Magnetic moments of Er3Ni20C6 (Fm-3m)

The starting structure is that of Hf3Ni20B6 (Fm-3m), with Hf replaced by Er, and B replaced by C.

VASP relaxed the atoms and the lattice in PBE, with PBE PAW potentials (C, Ni_pv, Er_3), a 520 eV cutoff, Gaussian smearing of 0.1 eV and 4×4×4 k-points along the computed cell's own vectors. The spins are collinear and spin–orbit coupling is left out, so no moment has an orbital part. An atom's moment is the part within a sphere round it, so the atoms' moments needn't add up to the cell's.

Computing times, on virtual CPUs of a shared Intel Xeon server
Method | k-points | Work | Runs | Total CPU time
PBE (VASP) | 4×4×4 | 1 cell of 29 atoms, relaxed | 2 | 80 min
A total includes any relaxation, mostly from another method's geometry, and further runs for band edges, spin states, other properties or references, whose cells and meshes can differ.

The 4f electrons of Er are frozen in the core, as in Er³⁺, so no computed moment includes theirs. By Hund's rules the free ion has 9 μB, from spin and orbit together, and a crystal's field can lower that. The PBE formation energy is against the pure elements, each relaxed by the same method, and has no fitted corrections. In a test on known compounds, such values lay typically 0.05 eV per atom from measured enthalpies, and over 0.18 in one case of ten. It doesn't show whether the crystal is stable against other compounds.

The crystal is cubic, Fm-3m (No. 225), with a = 10.658 Å. These and the sites are of the conventional cell, and the computed one has 29 atoms.

Element | Site | Position | Spin moment in PBE, without the 4f electrons of Er (μB)
C | 24e | 0, 0, 0.2626 | 0.00
Ni | 32f | 0.1114, 0.1114, 0.3886 | 0.00
Ni | 48h | 0, 0.1726, 0.1726 | 0.00
Er | 4a | 0, 0, 0 | 0.00
Er | 8c | 1/4, 1/4, 1/4 | 0.00

Property | Method and value
Net spin moment of the 29-atom cell, without the 4f electrons of Er | PBE gives 0.00 μB
Formation energy | PBE gives −0.010 eV/atom
Volume | PBE gives 10.44 Å³ per atom

In PBE the state given has no atom with a moment of 0.1 μB or more, and no gap or one of under 0.1 eV. Its spins started with sizes of 1.5 μB on Ni. The crystal was relaxed from a start with parallel spins. No antiparallel start was tried, and one might keep its moments. The relaxation kept the symmetry of the atoms and their starting spins. Any distortions of under 0.02 Å were then averaged out.